Crystal record: NiAlSn (I4mm)

This crystal was built from FeAlGe (I4mm) by replacing Ge by Sn, then replacing Fe by Ni.

We optimised the atoms and lattice with plane-wave PBEsol in VASP, keeping the symmetry. We then ran the hybrid HSE06 (VASP) on the result. For comparison we relaxed it with the machine-learned potential SevenNet-0 and r2SCAN (GPAW).

Computing times, on virtual CPUs of a shared AMD EPYC server
Method | k-points | One run
PBEsol (VASP) | 11×11×11 | not given
r2SCAN (GPAW) | 11×11×11 | 5.1 min on 8 CPUs
MN15-L (VASP) | 11×11×11 | not given
HSE06 (VASP) | 10×10×10 | not given
RPA@PBEsol (VASP) | n/a | not given
SevenNet-0 | n/a | under 1 s on 1 CPU
PBEsol+DMFT (w2dynamics) | 18×18×18 | not given
One run is the wall time to compute the 3-atom cell from scratch, at fixed geometry with those k-points, plus any analysis of its bands, orbitals and charges, which differs between methods. HSE06 (VASP) takes its exact exchange from every second k-point along each axis. The RPA's time for a cell covers about twenty starts of its program, on the primitive cell and several k-meshes, which count as one run. DMFT's k-points and times are for primitive cells, which can have fewer atoms, and one run covers its bands and all the iterations of its loop.

The cell's proportions changed by 47% as it relaxed. A machine-learned potential finds that this structure, once disturbed, distorts and gains at least 144 meV per atom. The properties listed below are for a state with no moment on Ni. The Fermi velocity is from interpolated bands, which at times puts it 10 to 20% too low. HSE06 tends to make a metal's bands too wide and its moments too large, so a GGA is often nearer to measurement. The density of states is a broadened average over interpolated bands, and can be 20% or more from the value at the Fermi level itself.

Formation energy (eV/atom): PBEsol gives −0.135, SevenNet-0 gives −0.220, r2SCAN gives −0.016
Volume per atom (Å³): PBEsol gives 16.65, SevenNet-0 gives 17.40, r2SCAN gives 17.09
Density of states at E_F (states/eV per atom): PBEsol gives 0.53, HSE06 gives 0.41, r2SCAN gives 0.49
Mean Fermi velocity (10⁵ m/s): PBEsol gives 7.4, HSE06 gives 9.6, r2SCAN gives 7.4

It has no band gap in PBEsol. It has none in HSE06 either. Dynamical mean-field theory (PBEsol+DMFT in w2dynamics; U = 8.5 eV and J = 0.93 eV on Ni d) describes the paramagnet at 600 K. Such results depend on U and J. The paramagnet is a Fermi liquid. It has a mass enhancement of 1.1 and no large unscreened d moment.

At 0 K, SevenNet-0 finds it unstable against strain. The RPA's numerical error is about 5 meV per atom in a crystal with a clear gap and 15 in one without (40 in a magnetic metal), or at times three times that, so it doesn't resolve smaller differences. Its formation energies count from magnetic elements whose own energies can be 0.1 to 0.2 eV per atom off. In RPA@PBEsol (VASP), at the PBEsol geometry and so with some strain energy, this crystal's formation energy from the elements is −0.093 eV/atom.

The crystal is tetragonal (I4mm). Its primitive cell in fractional coordinates:
a, b, c = 2.968, 2.968, 6.046 Å; α, β, γ = 104.21°, 104.21°, 90°
Al 0.6339 0.6339 0.2677
Ni 0.0203 0.0203 0.0406
Sn 0.3571 0.3571 0.7141